Computed properties of Au6Ni5 (Immm)

Au6Ni5 was modelled from Au6Cu5 (Immm) by replacing Cu by Ni.

How was it computed?
We optimised the atoms and lattice with plane-wave r2SCAN in VASP, keeping the symmetry. For comparison we relaxed it with PBEsol (VASP) and the machine-learned potential MACE-MPA-0.

Computing times, on virtual CPUs of a shared AMD EPYC server
Method | k-points | One run
r2SCAN (VASP) | 8×8×8 | not given
PBEsol (VASP) | 8×8×8 | not given
MACE-MPA-0 | n/a | under 1 s on 1 CPU
PBEsol+DMFT (w2dynamics) | 8×8×8 | 20 min on 16 CPUs
One run is the wall time to compute the 11-atom cell from scratch, at fixed geometry with those k-points, plus any analysis of its bands, orbitals and charges, which differs between methods. DMFT's k-points and times are for primitive cells, which can have fewer atoms, and one run covers its bands and all the iterations of its loop.

r2SCAN tends to overstate a metal's moments. The density of states is a broadened average over interpolated bands, and can be 20% or more from the value at the Fermi level itself. The spins were started parallel, and another order may lie lower.

Where are the atoms?
data_Au6Ni5
_symmetry_space_group_name_H-M 'Immm'
_symmetry_Int_Tables_number 71
_cell_length_a 4.167
_cell_length_b 6.317
_cell_length_c 12.4
_cell_angle_alpha 90
_cell_angle_beta 90
_cell_angle_gamma 90
loop_
_atom_site_label
_atom_site_fract_x
_atom_site_fract_y
_atom_site_fract_z
Ni1 0 0 0
Ni2 0 0 0.3229
Ni3 0.5 0 0.1628
Au1 0 0.2298 0.5
Au2 0 0.2614 0.1607

What is known of its stability?
At 0 K, MACE-MPA-0 finds a vibration that is very soft or unstable. In r2SCAN it is unstable against its elements.

What does the calculation predict?
Property | r2SCAN | PBEsol | MACE-MPA-0
Formation energy (eV/atom) | 0.145 | 0.129 | 0.139
Spin moment per atom (μB) | 0.24 | 0.12 | n/a
Volume per atom (Å³) | 14.84 | 14.41 | 15.26
Bulk modulus (GPa) | n/a | n/a | 136
Density of states within 0.4 eV of E_F (states/eV per atom) | 0.99 | 1.36 | n/a

It has no band gap in r2SCAN, and the states at the Fermi level are mainly Ni d. Dynamical mean-field theory (PBEsol+DMFT in w2dynamics; U = 8.5 eV and J = 0.93 eV on Ni d) describes the paramagnet at 600 K. Such results depend on U and J. The paramagnet is a Fermi liquid. It has a mass enhancement of 2.8 and no large unscreened d moment.

What has been measured?
A sample of this composition has been made, with a cell that fits Fm-3m (Dierner, 2020).